Relaxed structures: Li3Zn

In Li3Zn, every Zn atom was replaced by Sb, Pb or Bi. Each began in the structure of Li3Zn, and the atoms and the lattice relaxed within its symmetry.

Li3Bi (Fm-3m), held on the lattice of Li3Zn, relaxed in PBEsol (VASP):
{"group": "Fm-3m", "cell": {"a": 6.331}, "sites": [["Bi", "4a", 0, 0, 0], ["Li", "4b", 0, 0, 0.5], ["Li", "8c", 0.25, 0.25, 0.25]]}
